Relaxed structures: TiCo2Al

Films of TiCo2Al with (100) faces were cut to different thicknesses. Each has the bulk's composition, and bare surfaces. Indices refer to the conventional cell of the ordered crystal (Imm2). The in-plane lattice was held at the bulk's, and all atoms relaxed.

The (100) surface of TiCo2Al (Imm2), 4.6 Å film, spin-polarized, relaxed in PBEsol:
12
Lattice="8.229 0.0002 0 -0.0001 3.7798 0 0 0 16.0798" pbc="T T F"
Al 6.237 0 6.422
Ti 4.102 1.89 6.528
Co 8.112 1.89 6.578
Co 2.146 0 6.679
Ti 0.072 0 8.04
Co 4.245 0 8.04
Al 1.928 1.89 8.04
Co 6.049 1.89 8.04
Co 2.146 0 9.401
Co 8.112 1.89 9.501
Ti 4.102 1.89 9.552
Al 6.237 0 9.658

The (100) surface of TiCo2Al (Imm2), 6.2 Å film, spin-polarized, relaxed in PBEsol:
16
Lattice="8.229 0.0002 0 -0.0001 3.7798 0 0 0 17.6197" pbc="T T F"
Al 6.293 0 6.361
Ti 4.147 1.89 6.482
Co 0.009 1.89 6.62
Co 1.969 0 6.663
Co 4.132 0 7.894
Co 6.075 1.89 7.92
Ti 0.066 0 8.033
Al 1.995 1.89 8.109
Al 6.109 0 9.511
Ti 4.181 1.89 9.587
Co 1.961 0 9.7
Co 0.018 1.89 9.726
Co 4.124 0 11
Co 6.084 1.89 10.956
Ti 0.033 0 11.138
Al 2.178 1.89 11.259

The (100) surface of TiCo2Al (Imm2), 7.7 Å film, spin-polarized, relaxed in PBEsol:
20
Lattice="8.229 0.0002 0 -0.0001 3.7798 0 0 0 19.1596" pbc="T T F"
Al 6.264 0 6.358
Ti 4.139 1.89 6.487
Co 8.19 1.89 6.603
Co 2.04 0 6.68
Co 4.176 0 7.935
Ti 0.059 0 8.015
Co 6.048 1.89 7.958
Al 1.98 1.89 8.078
Co 2.116 0 9.58
Al 6.127 0 9.58
Ti 4.187 1.89 9.58
Co 8.183 1.89 9.58
Ti 0.059 0 11.144
Al 1.98 1.89 11.082
Co 4.176 0 11.225
Co 6.048 1.89 11.202
Co 2.04 0 12.48
Co 8.19 1.89 12.557
Ti 4.139 1.89 12.673
Al 6.264 0 12.801

The (100) surface of TiCo2Al (Imm2), 9.2 Å film, relaxed in PBEsol:
24
Lattice="8.229 0.0002 0 -0.0001 3.7798 0 0 0 20.6994" pbc="T T F"
Al 6.231 0 6.388
Ti 4.102 1.89 6.49
Co 8.181 1.89 6.601
Co 2.089 0 6.703
Ti 0.071 0 7.981
Co 4.176 0 7.958
Co 6.065 1.89 7.981
Al 1.977 1.89 8.073
Co 2.049 0 9.601
Al 6.132 0 9.556
Co 0.001 1.89 9.599
Ti 4.185 1.89 9.581
Ti 0.071 0 11.118
Co 4.116 0 11.101
Al 2.018 1.89 11.143
Co 6.163 1.89 11.099
Al 6.092 0 12.626
Co 1.95 0 12.719
Co 0.061 1.89 12.742
Ti 4.185 1.89 12.718
Co 6.203 1.89 13.996
Co 4.067 0 14.098
Ti 8.217 0 14.209
Al 2.117 1.89 14.311
